Relaxed structures: In2PSb

A uniaxial stress strained In2PSb along [1-100]. Positive strain is tensile. Indices refer to the conventional cell of the ordered crystal (R3m). On the cubic axes of the simpler crystal in which P and Sb aren't told apart, [1-100] is of the type <211>. The atoms and the rest of the lattice relaxed, so that the only stress is the imposed one.

In2PSb (R3m), -2.4% uniaxial strain along [1-100], relaxed in PBE (VASP):
{"group": "Cm", "cell": {"a": 7.522, "b": 4.492, "c": 7.722, "beta": 108.26}, "sites": [["In", "2a", 0.0101, 0.5, 0.5238], ["In", "2a", 0.4939, 0.5, 0.98], ["P", "2a", 0.1237, 0.5, 0.8755], ["Sb", "2a", 0.1223, 0, 0.3707]]}

In2PSb (R3m), -1.2% uniaxial strain along [1-100], relaxed in PBE (VASP):
{"group": "Cm", "cell": {"a": 7.614, "b": 4.47, "c": 7.733, "beta": 108.84}, "sites": [["In", "2a", 0.0087, 0.5, 0.5232], ["In", "2a", 0.4937, 0.5, 0.9798], ["P", "2a", 0.1247, 0.5, 0.8757], ["Sb", "2a", 0.123, 0, 0.3713]]}

In2PSb (R3m), +1.2% uniaxial strain along [1-100], relaxed in PBE (VASP):
{"group": "Cm", "cell": {"a": 7.799, "b": 4.43, "c": 7.751, "beta": 109.9}, "sites": [["In", "2a", 0.0063, 0.5, 0.5221], ["In", "2a", 0.4929, 0.5, 0.9791], ["P", "2a", 0.1261, 0.5, 0.8763], ["Sb", "2a", 0.1247, 0, 0.3724]]}

In2PSb (R3m), +2.4% uniaxial strain along [1-100], relaxed in PBE (VASP):
{"group": "Cm", "cell": {"a": 7.892, "b": 4.413, "c": 7.76, "beta": 110.43}, "sites": [["In", "2a", 0.005, 0.5, 0.5216], ["In", "2a", 0.4929, 0.5, 0.9787], ["P", "2a", 0.1269, 0.5, 0.8767], ["Sb", "2a", 0.1252, 0, 0.373]]}

In2PSb (R3m), +2.4% uniaxial strain along [1-100], other dimensions held, relaxed in PBE (VASP):
{"group": "Cm", "cell": {"a": 7.892, "b": 4.449, "c": 7.763, "beta": 109.81}, "sites": [["In", "2a", 0.0056, 0.5, 0.5215], ["In", "2a", 0.4924, 0.5, 0.979], ["P", "2a", 0.1261, 0.5, 0.8762], ["Sb", "2a", 0.1258, 0, 0.3733]]}
